Relaxed structures: GeSi5

In GeSi5, a fraction x of the Ge atoms was replaced by C. Every composition used one cell of 12 atoms with 2 of these sites, and the atoms and the lattice relaxed.

CSi5 (C2/m), relaxed in LDA (GPAW):
{"group": "C2/m", "cell": {"a": 13.316, "b": 3.504, "c": 8.578, "beta": 106.49}, "sites": [["C", "4i", 0.1396, 0, 0.6944], ["Si", "4i", 0.0567, 0.5, 0.6391], ["Si", "4i", 0.0818, 0, 0.0789], ["Si", "4i", 0.0829, 0.5, 0.2438], ["Si", "4i", 0.1993, 0, 0.9324], ["Si", "4i", 0.2496, 0.5, 0.414]]}
